KTaF6 (R-3m)

KTaF6 was modelled from TlTaF6 (R-3; itself a constructed crystal) by replacing Tl by K, then relaxing it anew from a structure of space group R-3m.

How was it computed?
Our DFT code relaxed the cell in r2SCAN, with our DFT code's soft PAW datasets, plane waves to 500 eV, Gaussian smearing of 0.02 eV. That geometry also served for the hybrid HSE06 (VASP). A copy was also relaxed with PBEsol (our DFT code).

Computing times, on virtual CPUs of a shared AMD EPYC server
Method | k-points | One run
r2SCAN (our DFT code) | 5×5×5 | 21 s on 1 CPU
PBEsol (our DFT code) | 5×5×5 | 16 s on 1 CPU
HSE06 (VASP) | 3×3×3 | not given
HSE06+BSE (VASP) | 4×4×4 | not given
One run is the wall time to compute the 8-atom cell from scratch, at fixed geometry with those k-points, plus any analysis of its bands, orbitals and charges, which differs between methods. Semilocal runs correct the energies, forces and stresses of HSE06 (VASP) for a coarse k-mesh, and a single run's time leaves them out. The time of a method with +BSE in its name includes its semilocal bands and screening, but not the run whose gap it borrows.

The HSE06 k-mesh is coarse, which can put its gap about 0.05 eV off.

Where are the atoms?
The crystal is trigonal (R-3m). Its primitive cell in POSCAR format:
KTaF6
1.0
3.7762 2.1802 2.5145
-3.7762 2.1802 2.5145
0 -4.3603 2.5145
F Ta K
6 1 1
Direct
0.767 0.4146 0.767
0.233 0.5854 0.233
0.767 0.767 0.4146
0.233 0.233 0.5854
0.4146 0.767 0.767
0.5854 0.233 0.233
0.5 0.5 0.5
0 0 0

What is known of its stability?
At 0 K, r2SCAN finds it unstable, with imaginary vibration at the zone centre (down to 47i cm⁻¹), though PBEsol in the program Quantum ESPRESSO finds no imaginary vibration at the zone centre.

What does the calculation predict?
Property | r2SCAN | HSE06 | PBEsol
Band gap (eV) | 6.82 | 8.25 | 6.24
Formation energy (eV/atom) | −3.506 | n/a | −3.257
Volume per atom (Å³) | 15.53 | n/a | 16.13
Mean static permittivity | 6.9 | n/a | 10.0
Bulk modulus (GPa) | n/a | n/a | 15

In r2SCAN the gap is indirect; the valence edge is mainly F p; the conduction edge is mainly Ta d and F p. Excitons were added by the Bethe-Salpeter equation (HSE06+BSE, in VASP), on PBEsol bands moved rigidly to the gap of HSE06. In tests, such excitons' binding energies lay up to 35% above those of published calculations. The ions are held still. In a polar crystal their screening weakens the real binding, at times severalfold if it is well under 1 eV. The equation's k-mesh and limited bands can put its refractive index 5% off, or 10% near the absorption edge. HSE06's gap is often 1 to 3 eV too narrow in a wide-gap crystal, and about 1 eV in a thin film, which puts the excitons too low by as much, and an index up to 15% too high. In HSE06+BSE, the lowest direct exciton's binding energy is 3.85 eV, the lowest bright exciton's energy is 5.09 eV and the mean refractive index at 589 nm is 1.55. The binding energy counts from the smallest direct gap, and that exciton is dark or weak.

What has been measured?
A sample of this composition has been made, with a cell that fits P-4c2 (quoted by Mazej et al., 2007).